HfTaNbN3 (P21/m)

The starting structure is that of NbN (Fm-3m), with 1/3 of the Nb replaced by Ta and 1/3 of the Nb replaced by Hf in one ordered arrangement.

Method
Structure relaxed by PBEsol in the program VASP. Relaxed separately: the machine-learned potential PET-OMat-S.

Computing times, on virtual CPUs of a shared server
Method | k-points | One run
PBEsol (VASP) | 6×11×4 | 4.5 min on 2 CPUs
PET-OMat-S | n/a | under 1 s on 1 CPU
One run is the wall time to compute the 12-atom cell from scratch, at fixed geometry with those k-points, plus any analysis of its bands, orbitals and charges, which differs between methods.

The density of states is a broadened average over interpolated bands, and can be 20% or more from the value at the Fermi level itself. The k-mesh alone can make changes of about 3% in the density of states, so its trend here is hardly resolved.

Properties
Method | Formation energy (eV/atom) | Volume per atom (Å³) | Bulk modulus (GPa) | Density of states within 0.4 eV of E_F (states/eV per atom)
PBEsol | −1.466 | 10.82 | n/a | 0.30
PET-OMat-S | −1.286 | 11.24 | 275 | n/a

It has no band gap in PBEsol, and the states at the Fermi level are mainly Nb d and Ta d.

Stability
At 0 K, PET-OMat-S finds no imaginary vibration in a supercell of 24 atoms.

Structure
data_HfTaNbN3
_symmetry_space_group_name_H-M 'P21/m'
_symmetry_Int_Tables_number 11
_cell_length_a 5.509
_cell_length_b 3.091
_cell_length_c 7.622
_cell_angle_alpha 90
_cell_angle_beta 90.23
_cell_angle_gamma 90
loop_
_atom_site_label
_atom_site_fract_x
_atom_site_fract_y
_atom_site_fract_z
N1 0.5624 0.75 0.1593
N2 0.7486 0.25 0.5014
N3 0.1013 0.25 0.158
Nb1 0.0903 0.25 0.6764
Hf1 0.4143 0.25 0.3305
Ta1 0.7607 0.25 0.0235